Relaxed structures: SrMg2Ag4

In SrMg2Ag4, every Sr atom was replaced by Ca, Ba or La. Each began in the structure of SrMg2Ag4, and the atoms and the lattice relaxed within its symmetry.

SrMg2Ag4 (I4/mmm), relaxed in LDA (VASP):
{"group": "I4/mmm", "cell": {"a": 7.067, "c": 5.539}, "sites": [["Ag", "8h", 0.1935, 0.1935, 0.5], ["Mg", "4d", 0, 0.5, 0.25], ["Sr", "2a", 0, 0, 0]]}

SrMg2Ag4 (I4/mmm), relaxed in vdW-DF2 (VASP):
{"group": "I4/mmm", "cell": {"a": 7.468, "c": 5.88}, "sites": [["Ag", "8h", 0.1956, 0.1956, 0.5], ["Mg", "4d", 0, 0.5, 0.25], ["Sr", "2a", 0, 0, 0]]}

SrMg2Ag4 (I4/mmm), relaxed in r2SCAN+rVV10 (VASP):
{"group": "I4/mmm", "cell": {"a": 7.2, "c": 5.651}, "sites": [["Ag", "8h", 0.1934, 0.1934, 0.5], ["Mg", "4d", 0, 0.5, 0.25], ["Sr", "2a", 0, 0, 0]]}

SrMg2Ag4 (I4/mmm), relaxed in HSE06 (our DFT code):
{"group": "I4/mmm", "cell": {"a": 7.299, "c": 5.753}, "sites": [["Ag", "8h", 0.1933, 0.1933, 0.5], ["Mg", "4d", 0, 0.5, 0.25], ["Sr", "2a", 0, 0, 0]]}

SrMg2Ag4 (I4/mmm), relaxed in HSE12s (our DFT code):
{"group": "I4/mmm", "cell": {"a": 7.318, "c": 5.774}, "sites": [["Ag", "8h", 0.1932, 0.1932, 0.5], ["Mg", "4d", 0, 0.5, 0.25], ["Sr", "2a", 0, 0, 0]]}

CaMg2Ag4 (I4/mmm), relaxed in LDA (VASP):
{"group": "I4/mmm", "cell": {"a": 6.951, "c": 5.477}, "sites": [["Ag", "8h", 0.1961, 0.1961, 0.5], ["Ca", "2a", 0, 0, 0], ["Mg", "4d", 0, 0.5, 0.25]]}

CaMg2Ag4 (I4/mmm), relaxed in vdW-DF2 (VASP):
{"group": "I4/mmm", "cell": {"a": 7.31, "c": 5.829}, "sites": [["Ag", "8h", 0.1992, 0.1992, 0.5], ["Ca", "2a", 0, 0, 0], ["Mg", "4d", 0, 0.5, 0.25]]}

CaMg2Ag4 (I4/mmm), relaxed in r2SCAN+rVV10 (VASP):
{"group": "I4/mmm", "cell": {"a": 7.076, "c": 5.584}, "sites": [["Ag", "8h", 0.196, 0.196, 0.5], ["Ca", "2a", 0, 0, 0], ["Mg", "4d", 0, 0.5, 0.25]]}

CaMg2Ag4 (I4/mmm), relaxed in HSE06 (our DFT code):
{"group": "I4/mmm", "cell": {"a": 7.173, "c": 5.683}, "sites": [["Ag", "8h", 0.196, 0.196, 0.5], ["Ca", "2a", 0, 0, 0], ["Mg", "4d", 0, 0.5, 0.25]]}

CaMg2Ag4 (I4/mmm), relaxed in HSE12s (our DFT code):
{"group": "I4/mmm", "cell": {"a": 7.193, "c": 5.706}, "sites": [["Ag", "8h", 0.196, 0.196, 0.5], ["Ca", "2a", 0, 0, 0], ["Mg", "4d", 0, 0.5, 0.25]]}

BaMg2Ag4 (I4/mmm), relaxed in LDA (VASP):
{"group": "I4/mmm", "cell": {"a": 7.154, "c": 5.645}, "sites": [["Ag", "8h", 0.1924, 0.1924, 0.5], ["Ba", "2a", 0, 0, 0], ["Mg", "4d", 0, 0.5, 0.25]]}

BaMg2Ag4 (I4/mmm), relaxed in vdW-DF2 (VASP):
{"group": "I4/mmm", "cell": {"a": 7.624, "c": 5.998}, "sites": [["Ag", "8h", 0.1936, 0.1936, 0.5], ["Ba", "2a", 0, 0, 0], ["Mg", "4d", 0, 0.5, 0.25]]}

BaMg2Ag4 (I4/mmm), relaxed in r2SCAN+rVV10 (VASP):
{"group": "I4/mmm", "cell": {"a": 7.303, "c": 5.761}, "sites": [["Ag", "8h", 0.1922, 0.1922, 0.5], ["Ba", "2a", 0, 0, 0], ["Mg", "4d", 0, 0.5, 0.25]]}

BaMg2Ag4 (I4/mmm), relaxed in HSE12s (our DFT code):
{"group": "I4/mmm", "cell": {"a": 7.442, "c": 5.864}, "sites": [["Ag", "8h", 0.1914, 0.1914, 0.5], ["Ba", "2a", 0, 0, 0], ["Mg", "4d", 0, 0.5, 0.25]]}

LaMg2Ag4 (I4/mmm), relaxed in PBEsol (our DFT code):
{"group": "I4/mmm", "cell": {"a": 7.112, "c": 5.582}, "sites": [["Ag", "8h", 0.1939, 0.1939, 0.5], ["La", "2a", 0, 0, 0], ["Mg", "4d", 0, 0.5, 0.25]]}

LaMg2Ag4 (I4/mmm), relaxed in LDA (VASP):
{"group": "I4/mmm", "cell": {"a": 7.023, "c": 5.51}, "sites": [["Ag", "8h", 0.194, 0.194, 0.5], ["La", "2a", 0, 0, 0], ["Mg", "4d", 0, 0.5, 0.25]]}

LaMg2Ag4 (I4/mmm), relaxed in vdW-DF2 (VASP):
{"group": "I4/mmm", "cell": {"a": 7.413, "c": 5.855}, "sites": [["Ag", "8h", 0.1955, 0.1955, 0.5], ["La", "2a", 0, 0, 0], ["Mg", "4d", 0, 0.5, 0.25]]}

LaMg2Ag4 (I4/mmm), relaxed in r2SCAN+rVV10 (VASP):
{"group": "I4/mmm", "cell": {"a": 7.145, "c": 5.622}, "sites": [["Ag", "8h", 0.1938, 0.1938, 0.5], ["La", "2a", 0, 0, 0], ["Mg", "4d", 0, 0.5, 0.25]]}

LaMg2Ag4 (I4/mmm), relaxed in HSE06 (our DFT code):
{"group": "I4/mmm", "cell": {"a": 7.233, "c": 5.682}, "sites": [["Ag", "8h", 0.1935, 0.1935, 0.5], ["La", "2a", 0, 0, 0], ["Mg", "4d", 0, 0.5, 0.25]]}

LaMg2Ag4 (I4/mmm), relaxed in HSE12s (our DFT code):
{"group": "I4/mmm", "cell": {"a": 7.255, "c": 5.699}, "sites": [["Ag", "8h", 0.1932, 0.1932, 0.5], ["La", "2a", 0, 0, 0], ["Mg", "4d", 0, 0.5, 0.25]]}

LaMg2Ag4 (I4/mmm), held on the lattice of SrMg2Ag4, relaxed in r2SCAN (our DFT code):
{"group": "I4/mmm", "cell": {"a": 7.235, "c": 5.693}, "sites": [["Ag", "8h", 0.1932, 0.1932, 0.5], ["La", "2a", 0, 0, 0], ["Mg", "4d", 0, 0.5, 0.25]]}

LaMg2Ag4 (I4/mmm), held on the lattice of SrMg2Ag4, relaxed in PBEsol (our DFT code):
{"group": "I4/mmm", "cell": {"a": 7.166, "c": 5.626}, "sites": [["Ag", "8h", 0.1935, 0.1935, 0.5], ["La", "2a", 0, 0, 0], ["Mg", "4d", 0, 0.5, 0.25]]}

LaMg2Ag4 (I4/mmm), held on the lattice of SrMg2Ag4, relaxed in LDA (VASP):
{"group": "I4/mmm", "cell": {"a": 7.067, "c": 5.539}, "sites": [["Ag", "8h", 0.1936, 0.1936, 0.5], ["La", "2a", 0, 0, 0], ["Mg", "4d", 0, 0.5, 0.25]]}

LaMg2Ag4 (I4/mmm), held on the lattice of SrMg2Ag4, relaxed in vdW-DF2 (VASP):
{"group": "I4/mmm", "cell": {"a": 7.469, "c": 5.88}, "sites": [["Ag", "8h", 0.1954, 0.1954, 0.5], ["La", "2a", 0, 0, 0], ["Mg", "4d", 0, 0.5, 0.25]]}

LaMg2Ag4 (I4/mmm), held on the lattice of SrMg2Ag4, relaxed in r2SCAN+rVV10 (VASP):
{"group": "I4/mmm", "cell": {"a": 7.2, "c": 5.651}, "sites": [["Ag", "8h", 0.1934, 0.1934, 0.5], ["La", "2a", 0, 0, 0], ["Mg", "4d", 0, 0.5, 0.25]]}

LaMg2Ag4 (I4/mmm), held on the lattice of SrMg2Ag4, relaxed in HSE06 (our DFT code):
{"group": "I4/mmm", "cell": {"a": 7.299, "c": 5.753}, "sites": [["Ag", "8h", 0.1931, 0.1931, 0.5], ["La", "2a", 0, 0, 0], ["Mg", "4d", 0, 0.5, 0.25]]}

LaMg2Ag4 (I4/mmm), held on the lattice of SrMg2Ag4, relaxed in HSE12s (our DFT code):
{"group": "I4/mmm", "cell": {"a": 7.318, "c": 5.774}, "sites": [["Ag", "8h", 0.1928, 0.1928, 0.5], ["La", "2a", 0, 0, 0], ["Mg", "4d", 0, 0.5, 0.25]]}
